Computed properties of HfVN2 (Ama2)

This crystal was derived from HfMoN2 (P-6m2; itself made from NbN by substitution) by replacing Mo by V, then rearranging the V and Hf atoms into a pattern of space group Pm.

The geometry is from PBE (420 eV cutoff) under symmetry constraints. Single-point runs followed with r2SCAN. Values from the machine-learned potential SevenNet-l3i5 follow a separate relaxation.

Computing times, on virtual CPUs of a shared Intel Xeon (Granite Rapids) server
Method | k-points | One run
PBE | 6×7×7 | 3.4 min on 16 CPUs
r2SCAN | 6×7×7 | 4.8 min on 12 CPUs
SevenNet-l3i5 | n/a | 1.5 s on 1 CPU
One run is the wall time to compute the 16-atom cell from scratch, at fixed geometry with those k-points, plus any analysis of its bands, orbitals and charges, which differs between methods.

The density of states is a broadened average over interpolated bands, and can be 20% or more from the value at the Fermi level itself. The spins were started parallel, and another order may lie lower.

The crystal is orthorhombic (Ama2). Its primitive cell in fractional coordinates:
a, b, c = 5.34, 5.979, 5.979 Å; α, β, γ = 59.83°, 90°, 90°
N 0.25 0.9848 0.0152
N 0.2547 0.9971 0.4948
N 0.2453 0.5052 0.0029
N 0.25 0.5096 0.4904
N 0.75 0.9848 0.0152
N 0.7453 0.9971 0.4948
N 0.7547 0.5052 0.0029
N 0.75 0.5096 0.4904
V 0.5 0.8373 0.3281
V 0.5 0.8345 0.8366
V 0 0.1634 0.1655
V 0 0.6719 0.1627
Hf 0.5 0.336 0.3306
Hf 0.5 0.3316 0.8374
Hf 0 0.1626 0.6684
Hf 0 0.6694 0.664

Method | Formation energy (eV/atom) | Spin moment per atom (μB) | Volume per atom (Å³) | Density of states within 0.4 eV of E_F (states/eV per atom)
PBE | −1.231 | 0.09 | 10.32 | 0.51
SevenNet-l3i5 | −1.301 | n/a | 10.44 | n/a
r2SCAN | n/a | 0.24 | n/a | 0.35

It has no band gap in PBE, and the states at the Fermi level are mainly V d. The hybrid HSE06 in a DFT program has no result, as its electronic state failed the program's own checks.

At 0 K, SevenNet-l3i5 finds it unstable, with imaginary vibration at the zone centre (down to 53i cm⁻¹). In PBE another ordering, of space group Pmmn, lies 25 meV/atom lower.